Relaxed structures: HfNbN2

Hydrostatic pressure was applied to HfNbN2. The atoms and the lattice relaxed at each pressure.

HfNbN2 (Imma), unstable to distortion according to a learned potential, relaxed in PBEsol (VASP):
{"group": "Imma", "cell": {"a": 6.275, "b": 8.867, "c": 6.273}, "sites": [["Hf", "4a", 0, 0, 0], ["Hf", "4c", 0.25, 0.25, 0.25], ["N", "4e", 0, 0.25, 0.0046], ["N", "4e", 0, 0.25, 0.4976], ["N", "8g", 0.25, 0.0018, 0.25], ["Nb", "4b", 0, 0, 0.5], ["Nb", "4d", 0.25, 0.25, 0.75]]}

HfNbN2 (Imma), at 2.5 GPa, relaxed in PBEsol (VASP):
{"group": "Imma", "cell": {"a": 6.258, "b": 8.844, "c": 6.257}, "sites": [["Hf", "4a", 0, 0, 0], ["Hf", "4c", 0.25, 0.25, 0.25], ["N", "4e", 0, 0.25, 0.0044], ["N", "4e", 0, 0.25, 0.4977], ["N", "8g", 0.25, 0.0017, 0.25], ["Nb", "4b", 0, 0, 0.5], ["Nb", "4d", 0.25, 0.25, 0.75]]}

HfNbN2 (Imma), at 5 GPa, relaxed in PBEsol (VASP):
{"group": "Imma", "cell": {"a": 6.242, "b": 8.822, "c": 6.241}, "sites": [["Hf", "4a", 0, 0, 0], ["Hf", "4c", 0.25, 0.25, 0.25], ["N", "4e", 0, 0.25, 0.0042], ["N", "4e", 0, 0.25, 0.4978], ["N", "8g", 0.25, 0.0016, 0.25], ["Nb", "4b", 0, 0, 0.5], ["Nb", "4d", 0.25, 0.25, 0.75]]}

HfNbN2 (Imma), at 10 GPa, relaxed in PBEsol (VASP):
{"group": "Imma", "cell": {"a": 6.212, "b": 8.779, "c": 6.209}, "sites": [["Hf", "4a", 0, 0, 0], ["Hf", "4c", 0.25, 0.25, 0.25], ["N", "4e", 0, 0.25, 0.0039], ["N", "4e", 0, 0.25, 0.498], ["N", "8g", 0.25, 0.0015, 0.25], ["Nb", "4b", 0, 0, 0.5], ["Nb", "4d", 0.25, 0.25, 0.75]]}

HfNbN2 (Imma), at 10 GPa, relaxed in r2SCAN (VASP):
{"group": "Imma", "cell": {"a": 6.251, "b": 8.833, "c": 6.252}, "sites": [["Hf", "4a", 0, 0, 0], ["Hf", "4c", 0.25, 0.25, 0.25], ["N", "4e", 0, 0.25, 0.0073], ["N", "4e", 0, 0.25, 0.4954], ["N", "8g", 0.25, 0.0031, 0.25], ["Nb", "4b", 0, 0, 0.5], ["Nb", "4d", 0.25, 0.25, 0.75]]}
